Relaxed structures: Ge7Si

In Ge7Si, every Ge atom was replaced by C or Sn. Each began in the structure of Ge7Si, and the atoms and the lattice relaxed within its symmetry.

Ge7Si (P3m1), relaxed in PBE (our DFT code):
{"group": "P3m1", "cell": {"a": 4.036, "c": 13.241}, "sites": [["Ge", "1a", 0, 0, 0.0932], ["Ge", "1a", 0, 0, 0.4104], ["Ge", "1a", 0, 0, 0.9057], ["Ge", "1b", "1/3", "2/3", 0.1572], ["Ge", "1b", "1/3", "2/3", 0.3464], ["Ge", "1c", "2/3", "1/3", 0.6521], ["Ge", "1c", "2/3", "1/3", 0.8419], ["Si", "1a", 0, 0, 0.5932]]}

Ge7Si (P3m1), relaxed in PBEsol (CP2K):
{"group": "P3m1", "cell": {"a": 4.031, "c": 13.225}, "sites": [["Ge", "1a", 0, 0, 0.0931], ["Ge", "1a", 0, 0, 0.4105], ["Ge", "1a", 0, 0, 0.9057], ["Ge", "1b", "1/3", "2/3", 0.1572], ["Ge", "1b", "1/3", "2/3", 0.3464], ["Ge", "1c", "2/3", "1/3", 0.652], ["Ge", "1c", "2/3", "1/3", 0.8418], ["Si", "1a", 0, 0, 0.5932]]}

C7Si (P3m1), relaxed in PBE (our DFT code):
{"group": "P3m1", "cell": {"a": 2.668, "c": 8.919}, "sites": [["C", "1a", 0, 0, 0.0894], ["C", "1a", 0, 0, 0.3814], ["C", "1a", 0, 0, 0.9171], ["C", "1b", "1/3", "2/3", 0.1473], ["C", "1b", "1/3", "2/3", 0.3239], ["C", "1c", "2/3", "1/3", 0.6862], ["C", "1c", "2/3", "1/3", 0.8587], ["Si", "1a", 0, 0, 0.596]]}

C7Si (P3m1), relaxed in r2SCAN (our DFT code):
{"group": "P3m1", "cell": {"a": 2.662, "c": 8.879}, "sites": [["C", "1a", 0, 0, 0.0893], ["C", "1a", 0, 0, 0.3824], ["C", "1a", 0, 0, 0.9169], ["C", "1b", "1/3", "2/3", 0.1475], ["C", "1b", "1/3", "2/3", 0.3243], ["C", "1c", "2/3", "1/3", 0.6849], ["C", "1c", "2/3", "1/3", 0.8583], ["Si", "1a", 0, 0, 0.5965]]}

Sn7Si (P3m1), relaxed in PBE (our DFT code):
{"group": "P3m1", "cell": {"a": 4.596, "c": 15.076}, "sites": [["Si", "1a", 0, 0, 0.5934], ["Sn", "1a", 0, 0, 0.0929], ["Sn", "1a", 0, 0, 0.419], ["Sn", "1a", 0, 0, 0.903], ["Sn", "1b", "1/3", "2/3", 0.1606], ["Sn", "1b", "1/3", "2/3", 0.3516], ["Sn", "1c", "2/3", "1/3", 0.6435], ["Sn", "1c", "2/3", "1/3", 0.8359]]}

Sn7Si (P3m1), relaxed in PBEsol (CP2K):
{"group": "P3m1", "cell": {"a": 4.6, "c": 15.097}, "sites": [["Si", "1a", 0, 0, 0.5934], ["Sn", "1a", 0, 0, 0.0929], ["Sn", "1a", 0, 0, 0.4191], ["Sn", "1a", 0, 0, 0.903], ["Sn", "1b", "1/3", "2/3", 0.1606], ["Sn", "1b", "1/3", "2/3", 0.3517], ["Sn", "1c", "2/3", "1/3", 0.6435], ["Sn", "1c", "2/3", "1/3", 0.8358]]}
